Relaxed structures: InAlS3

One point defect at a time was put into InAlS3: S vacancy (4-fold site); S vacancy (3-fold site); Li interstitial. The perfect cell has 30 atoms. Its lattice was held, and the atoms relaxed.

A neutral S vacancy (4-fold site) in InAlS3 (P63/mmc), 30-atom cell, relaxed in PBEsol (VASP):
29
Lattice="0 6.8183 0 -5.9049 -3.4092 0 0 0 15.209" pbc="T T T"
In -2.092 3.478 0.014
S -0.096 2.325 1.149
S -1.951 -1.061 1.485
S -3.996 2.215 1.485
Al -0.075 2.313 3.319
Al -1.995 -1.044 3.853
Al -4.033 2.245 3.853
S -1.959 3.401 3.973
S -4.136 -0.105 4.114
S -0.012 0.22 4.114
S -1.979 -1.021 6.253
S -4.044 2.219 6.253
In -1.37 3.061 6.893
In -3.777 0.167 7.766
In -0.067 6.592 7.766
S -3.964 -2.26 8.575
S -5.833 1.039 9.064
S -1.851 1.118 9.064
Al -3.966 -2.259 10.797
Al -5.903 1.148 11.4
Al -1.98 1.124 11.4
S -2.076 3.469 11.505
S -5.809 -3.343 11.587
S -3.949 -0.121 11.587
S -1.987 1.161 13.864
S -0.034 4.545 13.864
S -3.959 -2.263 13.989
In -3.899 0.017 15.173
In -5.903 3.363 15.173

A neutral S vacancy (3-fold site) in InAlS3 (P63/mmc), 30-atom cell, relaxed in PBEsol (VASP):
{"group": "Amm2", "cell": {"a": 15.209, "b": 11.81, "c": 6.818}, "sites": [["Al", "2a", 0, 0, 0.581], ["Al", "2b", 0.5, 0, 0.3387], ["Al", "4d", 0, 0.132, 0.1896], ["Al", "4e", 0.5, 0.1658, 0.8328], ["In", "4c", 0.2555, 0, 0.006], ["In", "8f", 0.2437, 0.1662, 0.4999], ["S", "2b", 0.5, 0, 0.003], ["S", "4c", 0.151, 0, 0.6675], ["S", "4c", 0.3398, 0, 0.3434], ["S", "4d", 0, 0.1884, 0.5068], ["S", "4e", 0.5, 0.1689, 0.5006], ["S", "8f", 0.1597, 0.1587, 0.1612], ["S", "8f", 0.337, 0.1666, 0.8306]]}

A neutral Li interstitial in InAlS3 (P63/mmc), 30-atom cell, relaxed in PBEsol (VASP):
{"group": "P31m", "cell": {"a": 6.818, "c": 15.209}, "sites": [["Al", "1a", 0, 0, 0.2495], ["Al", "2b", "1/3", "2/3", 0.2482], ["Al", "3c", 0, 0.3468, 0.76], ["In", "3c", 0, 0.6637, 0.4959], ["In", "3c", 0, 0.6672, 0.0032], ["Li", "1a", 0, 0, 0.6365], ["S", "1a", 0, 0, 0.0899], ["S", "1a", 0, 0, 0.411], ["S", "2b", "1/3", "2/3", 0.0907], ["S", "2b", "1/3", "2/3", 0.4092], ["S", "3c", 0, 0.3362, 0.5908], ["S", "3c", 0, 0.3389, 0.9137], ["S", "3c", 0, 0.6673, 0.2521], ["S", "3c", 0, 0.6787, 0.7466]]}
